Relaxed structures: NbVC

In NbVC, every V atom was replaced by Ti, Cr or Zr. Each began in the structure of NbVC, and the atoms and the lattice relaxed within its symmetry.

NbCrC (P3m1), relaxed in PBE (VASP):
{"group": "P3m1", "cell": {"a": 3.016, "c": 4.576}, "sites": [["C", "1a", 0, 0, 0.0253], ["Cr", "1b", "1/3", "2/3", 0.2346], ["Nb", "1c", "2/3", "1/3", 0.7401]]}

NbCrC (P3m1), held on the lattice of NbVC, relaxed in PBE (VASP):
{"group": "P3m1", "cell": {"a": 3.027, "c": 4.761}, "sites": [["C", "1a", 0, 0, 0.0253], ["Cr", "1b", "1/3", "2/3", 0.2296], ["Nb", "1c", "2/3", "1/3", 0.7451]]}

NbCrC (P3m1), held on the lattice of NbVC, relaxed in PBEsol (SIESTA):
{"group": "P3m1", "cell": {"a": 3.006, "c": 4.724}, "sites": [["C", "1a", 0, 0, 0.0264], ["Cr", "1b", "1/3", "2/3", 0.231], ["Nb", "1c", "2/3", "1/3", 0.7426]]}
